LaNi6Si4 (P-6m2)

The starting structure is that of LaRh6Ge4 (P-6m2), with Rh replaced by Ni, and Ge replaced by Si.

Method
VASP relaxed the atoms and the lattice in PBE, with PBE PAW potentials (Si, Ni_pv, La), a 520 eV cutoff, Gaussian smearing of 0.1 eV and 5×5×7 k-points along the computed cell's own vectors. The spins are collinear and spin–orbit coupling is left out, so no moment has an orbital part. An atom's moment is the part within a sphere round it, so the atoms' moments needn't add up to the cell's.

Computing times, on virtual CPUs of a shared server
Method | k-points | Work | Runs | Total CPU time
PBE (VASP) | 5×5×7 | 1 cell of 11 atoms, relaxed | 6 | 9.5 h
A total includes any relaxation, mostly from another method's geometry, and further runs for band edges, spin states, other properties or references, whose cells and meshes can differ.

The PBE formation energy is against the pure elements, each relaxed by the same method, and has no fitted corrections. In a test on known compounds, such values lay typically 0.05 eV per atom from measured enthalpies, and over 0.18 in one case of ten. It doesn't show whether the crystal is stable against other compounds.

Structure
The crystal is hexagonal, P-6m2 (No. 187), with a = 6.663 Å, c = 3.780 Å. These and the sites are of the conventional cell, and the computed one has 11 atoms.

Element | Site | Position | Spin moment in PBE (μB)
Si | 1e | 2/3, 1/3, 0 | 0.00
Si | 3k | 0.2008, 0.4016, 1/2 | 0.00
Ni | 3j | 0.0708, 0.5354, 0 | 0.00
Ni | 3k | 0.4123, 0.2061, 1/2 | 0.00
La | 1a | 0, 0, 0 | 0.00

Results
Net spin moment of the 11-atom cell: PBE gives 0.00 μB
Formation energy: PBE gives −0.636 eV/atom
Volume: PBE gives 13.21 Å³ per atom

In PBE the state given has no atom with a moment of 0.1 μB or more, and no gap or one of under 0.1 eV. Its spins started with sizes of 1.5 μB on Ni. The crystal was first relaxed from a start with parallel spins, and two other patterns of signs were then tried at that geometry. Both ended with much the same moments as the first. An order that wasn't tried may lie lower. The relaxation kept the symmetry of the atoms and their starting spins. Any distortions of under 0.02 Å were then averaged out.